Relaxed structures: Ba2YNbO6

In Ba2YNbO6, every Nb atom was replaced by Ta or Bi. Each began in the structure of Ba2YNbO6, and the atoms and the lattice relaxed within its symmetry.

Ba2YTaO6 (Fm-3m), relaxed in LDA (SIESTA):
{"group": "Fm-3m", "cell": {"a": 8.336}, "sites": [["Ba", "8c", 0.25, 0.25, 0.25], ["O", "24e", 0, 0, 0.2634], ["Ta", "4b", 0, 0, 0.5], ["Y", "4a", 0, 0, 0]]}

Ba2YBiO6 (Fm-3m), unstable to distortion according to a learned potential, relaxed in PBE (VASP):
{"group": "Fm-3m", "cell": {"a": 8.678}, "sites": [["Ba", "8c", 0.25, 0.25, 0.25], ["Bi", "4b", 0, 0, 0.5], ["O", "24e", 0, 0, 0.2559], ["Y", "4a", 0, 0, 0]]}

Ba2YBiO6 (Fm-3m), unstable to distortion according to a learned potential, relaxed in LDA (SIESTA):
{"group": "Fm-3m", "cell": {"a": 8.506}, "sites": [["Ba", "8c", 0.25, 0.25, 0.25], ["Bi", "4b", 0, 0, 0.5], ["O", "24e", 0, 0, 0.2542], ["Y", "4a", 0, 0, 0]]}

Ba2YBiO6 (Fm-3m), held on the lattice of Ba2YNbO6, relaxed in PBE (VASP):
{"group": "Fm-3m", "cell": {"a": 8.504}, "sites": [["Ba", "8c", 0.25, 0.25, 0.25], ["Bi", "4b", 0, 0, 0.5], ["O", "24e", 0, 0, 0.2555], ["Y", "4a", 0, 0, 0]]}

Ba2YBiO6 (Fm-3m), held on the lattice of Ba2YNbO6, relaxed in LDA (SIESTA):
{"group": "Fm-3m", "cell": {"a": 8.344}, "sites": [["Ba", "8c", 0.25, 0.25, 0.25], ["Bi", "4b", 0, 0, 0.5], ["O", "24e", 0, 0, 0.2539], ["Y", "4a", 0, 0, 0]]}
